Relaxed structures: KScPb2O6

In KScPb2O6, every O atom was replaced by S or Se. Each began in the structure of KScPb2O6, and the atoms and the lattice relaxed within its symmetry.

KScPb2S6 (Amm2), unstable to distortion according to a learned potential, relaxed in PBEsol (VASP):
{"group": "Amm2", "cell": {"a": 11.245, "b": 5.094, "c": 10.396}, "sites": [["K", "2a", 0, 0, 0.1555], ["Pb", "4c", 0.2405, 0, 0.4512], ["S", "2a", 0, 0, 0.4674], ["S", "2b", 0.5, 0, 0.4409], ["S", "8f", 0.2917, 0.2056, 0.1899], ["Sc", "2b", 0.5, 0, 0.2166]]}

KScPb2Se6 (Amm2), unstable to distortion according to a learned potential, relaxed in PBEsol (VASP):
{"group": "Amm2", "cell": {"a": 11.206, "b": 5.345, "c": 10.807}, "sites": [["K", "2a", 0, 0, 0.1444], ["Pb", "4c", 0.2468, 0, 0.4441], ["Sc", "2b", 0.5, 0, 0.2156], ["Se", "2a", 0, 0, 0.4525], ["Se", "2b", 0.5, 0, 0.4514], ["Se", "8f", 0.2913, 0.2481, 0.6975]]}
